HfZr3N (Pm-3m)

HfZr3N was derived from HfZr3O (Pm-3m) by replacing O by N.

Structure relaxed by r2SCAN in our DFT code. Relaxed separately: PBEsol (our DFT code).

Computing times, on virtual CPUs of a shared AMD EPYC server
Method | k-points | One run
r2SCAN (our DFT code) | 9×9×9 | 15 s on 1 CPU
PBEsol (our DFT code) | 9×9×9 | 13 s on 1 CPU
SCAN (VASP) | 9×9×9 | not given
HSE06 (our DFT code) | 7×7×7 | 25 s on 4 CPUs
HISS (our DFT code) | 7×7×7 | 26 s on 4 CPUs
One run is the wall time to compute the 5-atom cell from scratch, at fixed geometry with those k-points, plus any analysis of its bands, orbitals and charges, which differs between methods.

The plasma energy is the unscreened one, from the bands' slopes on the Fermi surface, which was sampled on a fine grid of its own, and not on the k-mesh. It is not the plasmon's energy, which is shifted by transitions between bands. Among metals that have been measured, Drude fits to optical data mostly come within 10% of such values for simple and noble metals. They are up to about 40% lower for transition metals and their compounds, and lower still for strongly correlated ones. Spin-orbit coupling can matter with Hf: in tests on metals with 5d elements, it lowered the plasma energy by 5% typically and 17% at most. The resistivity is only the part that phonons cause in a perfect, ordered crystal, by the Boltzmann equation with harmonic phonons and no thermal expansion. ABINIT's is scaled to our DFT code's PBEsol plasma energy. In tests, half of 74 compounds measured 1.1 to 2 times r2SCAN's value, or 1.2 to 2.1 times PBEsol's, in part from their defects. A quarter measured more, carbides often several times as much, and a few about a third less than was computed. Spin-orbit coupling is left out, and can matter with Hf: in tests with Ta, W, Re, Ir and Pt, leaving it out put the resistivity 4 to 36% low.

Property | Method and value
Formation energy (eV/atom) | r2SCAN gives −0.789, PBEsol gives −0.792
Volume per atom (Å³) | r2SCAN gives 18.85, PBEsol gives 18.23
Resistivity from phonons at 300 K (mean over directions), in μΩ cm | r2SCAN gives 31.1, PBEsol gives 25.6
Drude plasma energy (mean over directions), in eV | r2SCAN gives 4.34, PBEsol gives 4.55

It has no band gap in r2SCAN, and the states at the Fermi level are mainly Zr d and Hf d. It has none in HSE06 or HISS either.

At 0 K, r2SCAN finds no imaginary vibration in a supercell of 135 atoms.

data_HfZr3N
_symmetry_space_group_name_H-M 'Pm-3m'
_symmetry_Int_Tables_number 221
_cell_length_a 4.551
_cell_length_b 4.551
_cell_length_c 4.551
_cell_angle_alpha 90
_cell_angle_beta 90
_cell_angle_gamma 90
loop_
_atom_site_label
_atom_site_fract_x
_atom_site_fract_y
_atom_site_fract_z
N1 0.5 0.5 0.5
Zr1 0 0.5 0.5
Hf1 0 0 0